Relaxed structures from a DFT study of Ge on S's site in HfS2 (P-3m1)

They can include metastable forms and reference structures, such as a clean host or a free molecule. Learned potentials proposed many of the starting structures, and made any amorphous part.

A periodic cell (GeHf18S35, charge -2), relaxed in HSE06:
54
Lattice="10.8913 0 0 5.4457 9.4321 0 0 0 11.7602" pbc="T T T"
Hf 7.283 0.007 0.012
Hf 10.887 6.261 0.018
Hf 9.06 9.43 0.015
Hf 10.894 0.066 0.077
Hf 9.141 3.107 0.093
Hf 12.633 3.095 0.087
S 3.684 2.082 1.427
S 7.215 2.091 1.434
S 5.454 5.239 1.393
S 9.062 5.288 1.445
S 12.724 5.282 1.43
S 7.297 8.336 1.436
S 14.501 8.34 1.431
S 10.9 8.38 1.433
Ge 10.898 2.092 1.727
S 1.78 1.076 4.429
S 5.446 1.075 4.41
S 9.124 1.079 4.43
S 3.63 4.205 4.444
S 7.274 4.204 4.442
S 10.894 4.186 4.439
S 9.07 7.339 4.421
S 12.725 7.338 4.418
S 5.449 7.352 4.449
Hf 3.628 0.015 5.821
Hf 7.275 0.016 5.808
Hf 10.899 6.3 5.849
Hf 0.006 0.012 5.896
Hf 5.451 3.161 5.863
Hf 9.083 3.156 5.887
Hf 12.705 3.154 5.885
Hf 3.638 6.298 5.88
Hf 7.265 6.299 5.872
S 3.645 2.095 7.283
S 7.255 2.09 7.28
S 10.896 2.11 7.322
S 5.453 5.249 7.305
S 9.09 5.264 7.3
S 12.704 5.26 7.299
S 7.284 8.392 7.295
S 10.897 8.405 7.259
S 14.503 8.396 7.292
S 1.843 1.032 10.339
S 5.449 1.021 10.314
S 9.062 1.04 10.343
S 3.619 4.179 10.319
S 7.299 4.169 10.321
S 10.896 4.207 10.341
S 9.095 7.339 10.307
S 12.687 7.344 10.316
S 5.453 7.367 10.32
Hf 5.447 3.145 11.705
Hf 3.637 6.278 11.703
Hf 7.267 6.28 11.694

A periodic cell (GeHf18S35, charge +2, net moment 2 μB), relaxed in HSE06:
54
Lattice="10.8913 0 0 5.4457 9.4321 0 0 0 11.7602" pbc="T T T"
Hf 7.259 0.003 0.001
Hf 10.887 6.298 0.022
Hf 5.38 3.15 0.11
Hf 7.229 6.345 0.11
Hf 14.489 6.307 0.091
S 9.075 5.197 1.438
S 12.678 5.16 1.407
S 10.874 8.4 1.406
S 7.259 8.506 1.439
S 14.596 8.469 1.399
S 3.494 2.031 1.457
S 7.307 2.114 1.45
S 5.419 5.258 1.513
Ge 0.948 1.544 2.061
S 5.419 1.061 4.422
S 9.096 1.056 4.424
S 3.597 4.187 4.447
S 7.244 4.2 4.436
S 10.894 4.17 4.425
S 12.698 7.341 4.406
S 5.43 7.366 4.446
S 9.055 7.351 4.422
S 1.779 1.07 4.468
Hf 7.247 0.013 5.829
Hf 10.876 6.293 5.829
Hf 5.431 3.156 5.874
Hf 9.051 3.158 5.879
Hf 12.691 3.191 5.948
Hf 7.244 6.296 5.868
Hf 14.506 6.294 5.852
Hf 9.108 9.416 5.895
Hf 16.282 9.418 5.948
S 3.62 2.089 7.313
S 7.246 2.089 7.297
S 10.869 2.107 7.329
S 5.425 5.252 7.303
S 9.072 5.254 7.297
S 12.68 5.283 7.321
S 7.259 8.398 7.309
S 10.897 8.379 7.296
S 14.469 8.383 7.321
S 1.82 1.055 10.223
S 5.464 1.117 10.334
S 9.084 1.121 10.332
S 3.724 4.234 10.31
S 10.83 4.151 10.339
S 7.125 4.252 10.329
S 5.453 7.22 10.294
S 9.042 7.284 10.323
S 12.713 7.335 10.351
Hf 1.881 3.218 11.528
Hf 5.43 9.327 11.501
Hf 8.849 3.278 11.628
Hf 9.108 9.406 11.624

A periodic cell (GeHf18S35, charge +4), relaxed in DD-RSH-CAM:
54
Lattice="10.8913 0 0 5.4457 9.4321 0 0 0 11.7602" pbc="T T T"
Hf 5.443 3.127 0.138
Hf 14.504 6.297 0.143
Hf 7.282 6.303 0.164
S 3.534 2.123 1.444
S 7.369 2.118 1.423
S 9.103 5.127 1.423
S 12.677 5.144 1.44
S 10.891 8.387 1.435
S 7.172 8.467 1.421
S 14.596 8.472 1.419
S 5.443 5.241 1.536
Ge 10.896 2.105 3.033
S 1.724 1.104 4.382
S 5.448 1.056 4.372
S 9.179 1.102 4.378
S 10.9 4.086 4.386
S 3.591 4.162 4.449
S 7.307 4.163 4.447
S 9.078 7.331 4.37
S 12.716 7.327 4.37
S 5.45 7.38 4.444
Hf 5.449 3.159 5.837
Hf 3.647 6.277 5.829
Hf 7.255 6.279 5.824
Hf 10.898 6.328 5.798
Hf 9.121 9.407 5.794
Hf 12.665 9.403 5.792
Hf 1.864 3.167 6.027
Hf 9.034 3.165 6.019
Hf 5.448 9.379 6.015
S 10.895 8.383 7.229
S 3.661 2.03 7.29
S 7.245 2.028 7.284
S 5.451 5.241 7.279
S 9.123 5.288 7.287
S 12.673 5.291 7.291
S 7.33 8.395 7.283
S 14.459 8.396 7.281
S 10.896 2.093 7.36
S 1.769 1.083 10.349
S 9.109 1.07 10.328
S 3.746 4.261 10.29
S 7.128 4.271 10.296
S 5.444 7.178 10.293
S 5.436 1.099 10.363
S 10.896 4.135 10.352
S 9.039 7.317 10.374
S 12.742 7.308 10.364
Hf 8.884 3.252 11.527
Hf 5.441 9.212 11.518
Hf 2.009 3.257 11.554
Hf 12.691 9.425 11.738
Hf 3.637 -0.001 11.756
Hf 10.891 6.301 11.756

A periodic cell (GeHf18S35, charge +3, net moment 1 μB), relaxed in DD-RSH-CAM:
54
Lattice="10.8913 0 0 5.4457 9.4321 0 0 0 11.7602" pbc="T T T"
Hf 5.453 3.125 0.119
Hf 7.279 6.303 0.148
Hf 14.513 6.306 0.132
S 3.536 2.103 1.435
S 7.374 2.102 1.429
S 9.112 5.131 1.418
S 12.668 5.146 1.435
S 10.894 8.384 1.434
S 7.188 8.472 1.419
S 14.584 8.479 1.43
S 5.446 5.237 1.529
Ge 10.89 2.094 2.928
S 1.729 1.105 4.394
S 5.444 1.059 4.383
S 9.163 1.103 4.402
S 10.894 4.097 4.408
S 9.072 7.332 4.377
S 12.714 7.329 4.377
S 5.447 7.374 4.447
S 3.598 4.169 4.452
S 7.299 4.169 4.454
Hf 3.641 6.28 5.841
Hf 7.257 6.282 5.836
Hf 10.894 6.318 5.8
Hf 9.111 9.411 5.807
Hf 12.671 9.408 5.799
Hf 5.446 3.156 5.852
Hf 1.85 3.168 6.007
Hf 9.042 3.166 6.011
Hf 5.445 9.388 5.997
S 10.891 8.382 7.239
S 3.655 2.04 7.295
S 7.241 2.035 7.292
S 5.448 5.244 7.287
S 9.114 5.291 7.298
S 12.676 5.291 7.297
S 7.319 8.394 7.292
S 14.464 8.394 7.288
S 10.896 2.093 7.362
S 1.797 1.065 10.31
S 9.084 1.051 10.288
S 7.154 4.246 10.314
S 10.898 4.16 10.315
S 3.734 4.251 10.323
S 5.439 7.213 10.319
S 5.443 1.087 10.354
S 9.042 7.312 10.365
S 12.742 7.31 10.36
Hf 8.942 3.218 11.541
Hf 5.444 9.285 11.539
Hf 1.962 3.226 11.56
Hf 12.697 9.426 11.744
Hf 10.896 6.3 11.757
Hf 9.09 9.426 11.752

A periodic cell (GeHf18S35, charge +2), relaxed in DD-RSH-CAM:
54
Lattice="10.8913 0 0 5.4457 9.4321 0 0 0 11.7602" pbc="T T T"
Hf 10.917 6.263 0.008
Hf 9.115 9.384 0.001
Hf 5.497 3.098 0.115
Hf 3.679 6.278 0.082
Hf 7.306 6.273 0.102
Hf 5.489 9.242 0.156
S 12.717 5.153 1.441
S 10.93 8.347 1.44
S 3.61 2.075 1.464
S 7.346 2.051 1.479
S 5.48 5.198 1.513
S 9.151 5.169 1.47
S 7.403 8.307 1.535
S 14.442 8.292 1.525
Ge 10.832 1.347 2.506
S 5.418 1.137 4.312
S 1.649 1.206 4.256
S 9.176 1.186 4.268
S 9.032 7.379 4.33
S 12.7 7.381 4.329
S 10.867 4.229 4.38
S 3.59 4.254 4.401
S 7.252 4.258 4.402
S 5.423 7.428 4.404
Hf 3.635 0.042 5.707
Hf 7.191 0.033 5.717
Hf 10.865 6.349 5.736
Hf 5.421 3.218 5.806
Hf 7.227 6.356 5.812
Hf 14.506 6.354 5.81
Hf 10.863 0.048 5.904
Hf 9.06 3.281 5.892
Hf 12.671 3.277 5.895
S 3.58 2.098 7.187
S 7.263 2.097 7.184
S 7.29 8.495 7.219
S 10.859 8.482 7.157
S 14.444 8.489 7.218
S 10.865 2.16 7.291
S 5.419 5.3 7.258
S 9.075 5.354 7.261
S 12.656 5.356 7.257
S 3.743 4.165 10.308
S 9.092 7.294 10.328
S 12.764 7.287 10.331
S 5.48 1.042 10.356
S 10.923 4.102 10.38
S 7.254 4.167 10.354
S 5.49 7.287 10.405
S 1.734 1.011 10.481
S 9.225 1.014 10.495
Hf 2.007 3.221 11.646
Hf 8.997 3.198 11.702
Hf 12.728 9.375 11.74

A periodic cell (GeHf18S35, charge +1, net moment 1 μB), relaxed in DD-RSH-CAM:
54
Lattice="10.8913 0 0 5.4457 9.4321 0 0 0 11.7602" pbc="T T T"
Hf 16.195 9.274 0.043
Hf 5.372 3.077 0.091
Hf 8.866 3.113 0.073
Hf 7.14 6.225 0.102
Hf 10.745 6.223 0.061
Hf 14.424 6.268 0.089
Hf 8.932 9.349 0.057
S 3.469 2.045 1.484
S 7.076 1.967 1.514
S 12.577 5.145 1.479
S 5.319 5.178 1.518
S 8.958 5.209 1.515
S 7.157 8.32 1.511
S 10.767 8.323 1.47
S 14.317 8.304 1.506
Ge 10.289 1.753 2.09
S 9.326 1.162 4.243
S 1.947 1.115 4.421
S 5.551 1.1 4.395
S 7.382 4.229 4.436
S 11.045 4.209 4.422
S 12.838 7.348 4.395
S 5.574 7.363 4.431
S 9.191 7.37 4.421
S 3.75 4.22 4.455
Hf 3.746 0.043 5.836
Hf 7.317 0 5.79
Hf 11.016 6.311 5.823
Hf 0.176 0.024 5.859
Hf 1.954 3.184 5.922
Hf 5.572 3.179 5.875
Hf 9.215 3.227 5.873
Hf 3.76 6.322 5.87
Hf 7.387 6.322 5.854
S 7.433 2.081 7.229
S 14.63 8.487 7.219
S 3.769 2.111 7.316
S 10.989 2.112 7.295
S 5.573 5.275 7.31
S 9.218 5.285 7.296
S 12.819 5.297 7.309
S 7.399 8.429 7.295
S 11.046 8.433 7.253
S 3.546 4.149 10.324
S 5.296 1.003 10.362
S 8.99 1.015 10.418
S 7.107 4.134 10.399
S 5.312 7.235 10.385
S 12.582 7.242 10.359
S 8.938 7.267 10.361
S 1.612 1.019 10.464
S 10.753 4.038 10.476
Hf 1.883 3.19 11.716
Hf 12.546 9.345 11.735

A periodic cell (GeHf18S35, net moment 2 μB), relaxed in DD-RSH-CAM:
54
Lattice="10.8913 0 0 5.4457 9.4321 0 0 0 11.7602" pbc="T T T"
Hf 5.45 3.134 0.041
Hf 3.637 6.278 0.028
Hf 7.277 6.287 0.015
Hf 10.891 6.299 0.021
Hf 9.086 9.419 0.016
S 7.302 2.094 1.439
S 12.711 5.242 1.448
S 7.299 8.369 1.446
S 10.92 8.397 1.444
S 14.539 8.394 1.43
S 3.626 2.088 1.455
S 5.459 5.238 1.457
S 9.092 5.268 1.45
Ge 10.869 2.04 1.774
S 1.788 1.07 4.419
S 5.442 1.068 4.41
S 9.098 1.072 4.413
S 3.622 4.201 4.434
S 7.261 4.199 4.434
S 10.889 4.181 4.422
S 9.066 7.344 4.411
S 12.712 7.343 4.41
S 5.441 7.352 4.433
Hf 3.63 0.012 5.835
Hf 7.257 0.01 5.83
Hf 10.89 6.303 5.836
Hf 10.888 0.006 5.885
Hf 5.44 3.156 5.862
Hf 9.071 3.157 5.883
Hf 12.706 3.156 5.886
Hf 7.258 6.3 5.857
Hf 14.52 6.298 5.862
S 3.631 2.092 7.294
S 7.254 2.091 7.289
S 10.889 2.106 7.312
S 5.443 5.25 7.297
S 9.082 5.26 7.291
S 12.693 5.261 7.293
S 7.27 8.399 7.292
S 10.891 8.399 7.269
S 14.503 8.4 7.291
S 1.83 1.053 10.335
S 5.458 1.059 10.338
S 9.114 1.064 10.347
S 3.639 4.18 10.344
S 7.242 4.203 10.329
S 10.911 4.2 10.329
S 5.464 7.289 10.313
S 9.092 7.34 10.321
S 12.726 7.331 10.333
Hf 9.053 3.196 11.717
Hf 5.475 9.355 11.7
Hf 12.722 9.43 11.746
Hf 1.828 3.152 11.752

A periodic cell (GeHf18S35, charge -1, net moment 1 μB), relaxed in DD-RSH-CAM:
54
Lattice="10.8913 0 0 5.4457 9.4321 0 0 0 11.7602" pbc="T T T"
Hf 10.888 6.277 0.012
Hf 9.066 9.427 0.015
Hf 12.611 3.092 0.06
S 3.642 2.087 1.443
S 7.279 2.101 1.429
S 5.449 5.237 1.417
S 9.069 5.272 1.433
S 12.71 5.256 1.44
S 7.279 8.353 1.425
S 10.908 8.39 1.433
S 14.541 8.383 1.419
Ge 10.883 2.07 1.8
S 1.791 1.071 4.438
S 5.451 1.069 4.415
S 9.118 1.075 4.435
S 3.63 4.204 4.443
S 7.276 4.201 4.44
S 10.898 4.188 4.445
S 9.077 7.345 4.425
S 12.722 7.344 4.422
S 5.452 7.358 4.444
Hf 3.636 0.017 5.839
Hf 7.272 0.016 5.831
Hf 0.01 0.01 5.903
Hf 1.821 3.155 5.894
Hf 5.452 3.159 5.865
Hf 9.084 3.16 5.895
Hf 3.641 6.301 5.876
Hf 7.266 6.301 5.867
Hf 10.901 6.304 5.858
S 3.649 2.098 7.298
S 7.258 2.095 7.295
S 10.898 2.11 7.328
S 5.455 5.248 7.304
S 9.087 5.265 7.305
S 12.711 5.263 7.306
S 7.285 8.392 7.304
S 10.9 8.404 7.28
S 14.507 8.396 7.303
S 1.851 1.041 10.313
S 5.452 1.042 10.323
S 9.062 1.041 10.315
S 3.599 4.163 10.339
S 7.266 4.181 10.307
S 10.902 4.221 10.31
S 5.449 7.324 10.293
S 9.092 7.342 10.312
S 12.707 7.34 10.319
Hf 5.432 3.14 11.743
Hf 3.625 6.264 11.737
Hf 7.264 6.279 11.718
Hf 5.462 9.43 11.72
Hf 7.28 0.003 11.753
Hf 9.104 3.149 11.752

A periodic cell (GeHf18S35, charge -2), relaxed in DD-RSH-CAM:
54
Lattice="10.8913 0 0 5.4457 9.4321 0 0 0 11.7602" pbc="T T T"
Hf 3.615 0 0.015
Hf 7.283 0.006 0.012
Hf 10.889 6.261 0.019
Hf 10.895 0.057 0.068
Hf 9.133 3.111 0.087
Hf 12.641 3.099 0.081
S 3.683 2.083 1.432
S 7.216 2.091 1.437
S 5.453 5.238 1.394
S 9.061 5.289 1.447
S 12.725 5.28 1.434
S 7.296 8.337 1.439
S 14.503 8.341 1.433
S 10.9 8.381 1.436
Ge 10.9 2.093 1.749
S 1.776 1.076 4.425
S 5.446 1.075 4.404
S 9.129 1.081 4.426
S 3.628 4.205 4.442
S 7.275 4.203 4.442
S 10.894 4.185 4.436
S 9.069 7.34 4.417
S 12.725 7.337 4.414
S 5.449 7.354 4.446
Hf 3.626 0.016 5.819
Hf 7.277 0.018 5.804
Hf 10.899 6.301 5.848
Hf 0.007 0.012 5.9
Hf 5.45 3.16 5.864
Hf 9.085 3.155 5.891
Hf 12.704 3.152 5.888
Hf 3.638 6.299 5.881
Hf 7.266 6.3 5.873
S 3.645 2.094 7.288
S 7.254 2.089 7.283
S 10.897 2.11 7.331
S 5.454 5.249 7.308
S 9.091 5.265 7.304
S 12.703 5.26 7.303
S 7.286 8.392 7.301
S 10.898 8.406 7.26
S 14.501 8.396 7.296
S 1.842 1.034 10.333
S 5.449 1.019 10.31
S 9.062 1.04 10.339
S 3.619 4.179 10.313
S 7.297 4.168 10.315
S 10.896 4.205 10.338
S 9.097 7.34 10.306
S 12.687 7.345 10.312
S 5.45 7.365 10.312
Hf 5.446 3.143 11.705
Hf 3.636 6.278 11.702
Hf 7.265 6.28 11.693

A periodic cell (GeHf18S35, charge +2, net moment 2 μB), relaxed in DD-RSH-CAM:
54
Lattice="10.8913 0 0 5.4457 9.4321 0 0 0 11.7602" pbc="T T T"
Hf 7.258 0 0.002
Hf 10.882 6.3 0.02
Hf 5.383 3.152 0.107
Hf 7.226 6.341 0.106
Hf 14.498 6.307 0.09
S 7.314 2.113 1.444
S 12.679 5.149 1.395
S 9.074 5.195 1.432
S 10.866 8.403 1.406
S 7.257 8.507 1.437
S 14.611 8.479 1.387
S 3.502 2.029 1.453
S 5.424 5.256 1.516
Ge 0.985 1.514 2.068
S 5.412 1.063 4.426
S 9.095 1.06 4.431
S 7.241 4.201 4.435
S 10.893 4.169 4.428
S 12.692 7.342 4.412
S 9.05 7.355 4.425
S 1.776 1.071 4.472
S 3.591 4.186 4.453
S 5.429 7.369 4.454
Hf 7.242 0.017 5.832
Hf 10.868 6.292 5.832
Hf 5.429 3.16 5.877
Hf 9.048 3.164 5.882
Hf 7.244 6.295 5.872
Hf 14.503 6.295 5.855
Hf 9.104 9.418 5.901
Hf 12.686 3.19 5.955
Hf 16.28 9.422 5.957
S 3.618 2.091 7.32
S 7.245 2.092 7.3
S 10.861 2.111 7.338
S 5.422 5.255 7.309
S 9.069 5.256 7.303
S 12.675 5.285 7.324
S 7.257 8.396 7.316
S 10.893 8.38 7.298
S 14.465 8.386 7.323
S 1.826 1.053 10.202
S 5.464 1.118 10.334
S 9.082 1.12 10.326
S 3.726 4.235 10.306
S 10.832 4.152 10.335
S 7.13 4.251 10.33
S 5.457 7.219 10.286
S 9.035 7.285 10.322
S 12.72 7.328 10.353
Hf 1.885 3.21 11.515
Hf 5.439 9.329 11.481
Hf 8.855 3.276 11.628
Hf 9.104 9.408 11.616

A periodic cell (GeHf18S35, charge +1, net moment 1 μB), relaxed in HSE06:
54
Lattice="10.8913 0 0 5.4457 9.4321 0 0 0 11.7602" pbc="T T T"
Hf 12.841 9.352 0.041
Hf 1.989 3.113 0.09
Hf 5.511 3.065 0.103
Hf 3.741 6.214 0.089
Hf 11.024 6.228 0.059
Hf 7.367 6.26 0.082
Hf 5.581 9.244 0.065
S 3.792 1.972 1.524
S 7.421 2.027 1.494
S 5.559 5.171 1.508
S 9.206 5.169 1.481
S 12.822 5.212 1.505
S 7.474 8.267 1.518
S 11.018 8.328 1.466
S 14.615 8.303 1.505
Ge 11.486 1.689 2.058
S 1.587 1.221 4.226
S 5.367 1.158 4.393
S 8.976 1.168 4.416
S 3.544 4.277 4.433
S 10.773 4.271 4.418
S 5.354 7.413 4.431
S 8.982 7.393 4.392
S 12.62 7.416 4.418
S 7.173 4.274 4.455
Hf 3.596 0.051 5.775
Hf 7.175 0.09 5.825
Hf 10.793 6.363 5.829
Hf 10.745 0.07 5.86
Hf 5.352 3.233 5.876
Hf 8.973 3.241 5.915
Hf 12.596 3.285 5.865
Hf 7.169 6.374 5.87
Hf 14.429 6.374 5.854
S 3.486 2.131 7.223
S 7.183 8.541 7.221
S 10.764 8.49 7.245
S 7.158 2.159 7.308
S 10.825 2.162 7.288
S 5.35 5.331 7.309
S 8.992 5.347 7.316
S 12.598 5.34 7.295
S 14.413 8.481 7.292
S 9.199 7.248 10.35
S 1.882 1.01 10.434
S 5.584 0.999 10.367
S 3.776 4.104 10.401
S 7.343 4.124 10.359
S 5.585 7.213 10.382
S 12.843 7.262 10.365
S 9.288 1.019 10.483
S 11.024 4.044 10.468
Hf 9.216 9.346 11.748
Hf 9.03 3.187 11.753

A periodic cell (GeHf18S35, charge +1, net moment 1 μB), relaxed in DD-RSH-CAM:
54
Lattice="10.8913 0 0 5.4457 9.4321 0 0 0 11.7602" pbc="T T T"
Hf 12.843 9.354 0.039
Hf 1.989 3.112 0.081
Hf 5.508 3.067 0.108
Hf 3.74 6.213 0.091
Hf 11.024 6.23 0.059
Hf 7.366 6.257 0.083
Hf 5.582 9.242 0.053
S 3.785 1.971 1.53
S 7.422 2.027 1.498
S 5.556 5.172 1.515
S 9.209 5.172 1.483
S 12.821 5.209 1.505
S 7.475 8.266 1.519
S 11.019 8.33 1.468
S 14.62 8.307 1.505
Ge 11.488 1.683 2.069
S 1.591 1.22 4.229
S 5.367 1.158 4.389
S 8.979 1.169 4.413
S 3.543 4.275 4.432
S 10.774 4.267 4.417
S 5.355 7.414 4.429
S 8.98 7.393 4.388
S 12.621 7.416 4.412
S 7.174 4.273 4.454
Hf 3.597 0.05 5.777
Hf 7.176 0.09 5.822
Hf 10.793 6.364 5.825
Hf 10.744 0.07 5.865
Hf 5.353 3.233 5.877
Hf 8.974 3.24 5.918
Hf 12.596 3.286 5.872
Hf 7.17 6.374 5.871
Hf 14.43 6.374 5.853
S 3.487 2.13 7.229
S 7.184 8.541 7.226
S 10.767 8.489 7.247
S 7.157 2.157 7.311
S 10.824 2.162 7.296
S 5.349 5.331 7.311
S 8.994 5.348 7.319
S 12.597 5.344 7.298
S 14.411 8.481 7.295
S 9.197 7.248 10.347
S 1.885 1.009 10.422
S 5.585 1.003 10.367
S 3.776 4.105 10.396
S 7.338 4.121 10.358
S 5.585 7.21 10.376
S 12.845 7.262 10.362
S 9.287 1.021 10.476
S 11.022 4.046 10.461
Hf 9.215 9.347 11.747
Hf 9.028 3.189 11.752
